LaAuSbBi (Pmm2)

The starting structure is that of LaAuSb2 (P4/nmm), with half of the Sb replaced by Bi in one ordered arrangement.

VASP relaxed the cell in r2SCAN, with PBE PAW potentials (Sb, La, Au, Bi_d), a 450 eV cutoff, Gaussian smearing of 0.1 eV. A copy was also relaxed with PBEsol (VASP) and the machine-learned potential PET-OMAD-S.

Computing times, on virtual CPUs of a shared Intel Xeon server
Method | k-points | One run
r2SCAN (VASP) | 9×9×4 | 4.2 min on 6 CPUs
PBEsol (VASP) | 9×9×4 | 4.5 min on 2 CPUs
MS2 (VASP) | 9×9×4 | 9.2 min on 2 CPUs
PET-OMAD-S | n/a | under 1 s on 1 CPU
One run is the wall time to compute the 8-atom cell from scratch, at fixed geometry with those k-points, plus any analysis of its bands, orbitals and charges, which differs between methods.

The density of states is a broadened average over interpolated bands, and can be 20% or more from the value at the Fermi level itself.

Orthorhombic, Pmm2 (No. 25), with a = 4.557 Å, b = 4.560 Å, c = 10.520 Å
Sb 1d (1/2, 1/2, 0.5000), 1c (1/2, 0, 0.1665)
La 1b (0, 1/2, 0.2480), 1c (1/2, 0, 0.7524)
Au 1a (0, 0, 0.0048), 1d (1/2, 1/2, 0.0051)
Bi 1a (0, 0, 1/2), 1b (0, 1/2, 0.8233)

At 0 K, PET-OMAD-S finds a vibration that is very soft or unstable.

Method | Formation energy (eV/atom) | Volume per atom (Å³) | Bulk modulus (GPa) | Density of states at E_F (states/eV per atom)
r2SCAN | −0.796 | 27.33 | n/a | 0.31
PBEsol | −0.740 | 26.10 | n/a | 0.36
PET-OMAD-S | −0.712 | 26.11 | 67 | n/a

It has no band gap in r2SCAN. With 11×11×5 k-points in place of 9×9×4, r2SCAN gives a density of states at E_F of 0.35 states/eV per atom.